Computed properties of Hf2Ta2Se2TeS5 (Cm)

This crystal was derived from HfNbSeTe3 (Pm; itself made from HfTe2 by substitution) by replacing Nb by Ta, then replacing 83.3% of the Te by S in an ordered pattern.

How was it computed?
We optimised the atoms and lattice with plane-wave r2SCAN+rVV10, keeping the symmetry. We then ran the hybrid HSE06 on the result. For comparison we relaxed it with rVV10.

Computing times, on virtual CPUs of a shared AMD EPYC server
Method | k-points | One run
r2SCAN+rVV10 | 6×6×6 | 2.2 min on 2 CPUs
rVV10 | 6×6×6 | 3.2 min on 1 CPU
r2SCAN | 6×6×6 | 1.9 min on 2 CPUs
HSE06 | 6×6×6 | 1.9 min on 12 CPUs
One run is the wall time to compute the 12-atom cell from scratch, at fixed geometry with those k-points, plus any analysis of its bands, orbitals and charges, which differs between methods.

The formation energy's elemental references include the S8 molecule. HSE06 tends to make a metal's bands too wide and its moments too large, so a GGA is often nearer to measurement. The density of states is a broadened average over interpolated bands, and can be 20% or more from the value at the Fermi level itself.

Where are the atoms?
The crystal is monoclinic, Cm (No. 8), with a = 12.331 Å, b = 7.084 Å, c = 8.670 Å, β = 133.7°. Its sites are Se 2a (0.7913, 0, 0.267), 2a (0.2914, 0, 0.265); Ta 2a (0.9991, 0, 0.002), 2a (0.5002, 0, 0.997); S 4b (0.0313, 0.253, 0.229), 2a (0.7252, 0, 0.768), 4b (0.4698, 0.253, 0.771); Te 2a (0.1881, 0, 0.694); Hf 4b (0.2513, 0.254, 0.003).

What does the calculation predict?
Method | Formation energy (eV/atom) | Volume per atom (Å³) | Density of states within 0.4 eV of E_F (states/eV per atom)
r2SCAN+rVV10 | −1.321 | 22.80 | 0.37
HSE06 | n/a | n/a | 0.31
rVV10 | −1.152 | 23.31 | 0.41

It has no band gap in r2SCAN+rVV10. It has none in HSE06 either.

What is known of its stability?
Its r2SCAN+rVV10 energy of mixing from HfTaSeTe3 and HfTaSeS3 in the Pm structure is +16 meV/atom.